Relaxed structures: NiCu5

Biaxial strain was applied to NiCu5 in the (001) plane. Positive strain is tensile. Indices refer to the conventional cell of the ordered crystal (C2/m). On the cubic axes of the simpler crystal in which Ni and Cu aren't told apart, (001) is of the type {111}. The atoms and the rest of the lattice relaxed, so that the only stress is the imposed one.

NiCu5 (C2/m), relaxed in MS2 (GPAW):
{"group": "C2/m", "cell": {"a": 4.333, "b": 7.525, "c": 4.329, "beta": 109.07}, "sites": [["Cu", "2b", 0, 0.5, 0], ["Cu", "4g", 0, 0.1653, 0], ["Cu", "4h", 0, 0.3331, 0.5], ["Ni", "2c", 0, 0, 0.5]]}

NiCu5 (C2/m), relaxed in LDA (CP2K):
{"group": "C2/m", "cell": {"a": 4.303, "b": 7.47, "c": 4.299, "beta": 109.05}, "sites": [["Cu", "2b", 0, 0.5, 0], ["Cu", "4g", 0, 0.1653, 0], ["Cu", "4h", 0, 0.3331, 0.5], ["Ni", "2c", 0, 0, 0.5]]}

NiCu5 (C2/m), -0.75% biaxial strain in the (001) plane, relaxed in PBEsol (VASP):
{"group": "C2/m", "cell": {"a": 4.306, "b": 7.471, "c": 4.349, "beta": 108.82}, "sites": [["Cu", "2b", 0, 0.5, 0], ["Cu", "4g", 0, 0.1654, 0], ["Cu", "4h", 0, 0.3331, 0.5], ["Ni", "2c", 0, 0, 0.5]]}

NiCu5 (C2/m), -0.75% biaxial strain in the (001) plane, relaxed in LDA (CP2K):
{"group": "C2/m", "cell": {"a": 4.271, "b": 7.413, "c": 4.315, "beta": 108.75}, "sites": [["Cu", "2b", 0, 0.5, 0], ["Cu", "4g", 0, 0.1654, 0], ["Cu", "4h", 0, 0.3331, 0.5], ["Ni", "2c", 0, 0, 0.5]]}

NiCu5 (C2/m), -1.5% biaxial strain in the (001) plane, relaxed in PBEsol (VASP):
{"group": "C2/m", "cell": {"a": 4.273, "b": 7.414, "c": 4.365, "beta": 108.55}, "sites": [["Cu", "2b", 0, 0.5, 0], ["Cu", "4g", 0, 0.1656, 0], ["Cu", "4h", 0, 0.3331, 0.5], ["Ni", "2c", 0, 0, 0.5]]}

NiCu5 (C2/m), -1.5% biaxial strain in the (001) plane, relaxed in LDA (CP2K):
{"group": "C2/m", "cell": {"a": 4.239, "b": 7.357, "c": 4.333, "beta": 108.46}, "sites": [["Cu", "2b", 0, 0.5, 0], ["Cu", "4g", 0, 0.1655, 0], ["Cu", "4h", 0, 0.3331, 0.5], ["Ni", "2c", 0, 0, 0.5]]}

NiCu5 (C2/m), -2.25% biaxial strain in the (001) plane, relaxed in PBEsol (VASP):
{"group": "C2/m", "cell": {"a": 4.241, "b": 7.358, "c": 4.382, "beta": 108.3}, "sites": [["Cu", "2b", 0, 0.5, 0], ["Cu", "4g", 0, 0.1657, 0], ["Cu", "4h", 0, 0.3331, 0.5], ["Ni", "2c", 0, 0, 0.5]]}

NiCu5 (C2/m), -2.25% biaxial strain in the (001) plane, relaxed in MS2 (GPAW):
{"group": "C2/m", "cell": {"a": 4.236, "b": 7.356, "c": 4.378, "beta": 108.28}, "sites": [["Cu", "2b", 0, 0.5, 0], ["Cu", "4g", 0, 0.1656, 0], ["Cu", "4h", 0, 0.3331, 0.5], ["Ni", "2c", 0, 0, 0.5]]}

NiCu5 (C2/m), -2.25% biaxial strain in the (001) plane, relaxed in LDA (CP2K):
{"group": "C2/m", "cell": {"a": 4.207, "b": 7.301, "c": 4.351, "beta": 108.2}, "sites": [["Cu", "2b", 0, 0.5, 0], ["Cu", "4g", 0, 0.1657, 0], ["Cu", "4h", 0, 0.3331, 0.5], ["Ni", "2c", 0, 0, 0.5]]}

NiCu5 (C2/m), -2.25% biaxial strain in the (001) plane, other dimensions held, relaxed in PBEsol (VASP):
{"group": "C2/m", "cell": {"a": 4.241, "b": 7.358, "c": 4.322, "beta": 108.7}, "sites": [["Cu", "2b", 0, 0.5, 0], ["Cu", "4g", 0, 0.1656, 0], ["Cu", "4h", 0, 0.3331, 0.5], ["Ni", "2c", 0, 0, 0.5]]}

NiCu5 (C2/m), -2.25% biaxial strain in the (001) plane, other dimensions held, relaxed in LDA (CP2K):
{"group": "C2/m", "cell": {"a": 4.207, "b": 7.301, "c": 4.289, "beta": 108.65}, "sites": [["Cu", "2b", 0, 0.5, 0], ["Cu", "4g", 0, 0.1656, 0], ["Cu", "4h", 0, 0.3331, 0.5], ["Ni", "2c", 0, 0, 0.5]]}
